Relaxed structures: LiGaO2

In LiGaO2, every Li atom was replaced by Na or Cu. Each began in the structure of LiGaO2, and the atoms and the lattice relaxed within its symmetry.

NaGaO2 (Pna21), relaxed in PBE (Quantum ESPRESSO):
{"group": "Pna2_1", "cell": {"a": 5.623, "b": 7.245, "c": 5.397}, "sites": [["Ga", "4a", 0.0628, 0.1262, 0.0061], ["Na", "4a", 0.0709, 0.6223, 0.9927], ["O", "4a", 0.0403, 0.089, 0.3496], ["O", "4a", 0.1151, 0.663, 0.4249]]}

CuGaO2 (Pna21), relaxed in PBE (Quantum ESPRESSO) (doubtful):
{"group": "Pna2_1", "cell": {"a": 5.455, "b": 6.587, "c": 5.488}, "sites": [["Cu", "4a", 0.042, 0.6777, 0.05], ["Ga", "4a", 0.0836, 0.1224, 0.9898], ["O", "4a", 0.0527, 0.1029, 0.329], ["O", "4a", 0.0815, 0.633, 0.4044]]}
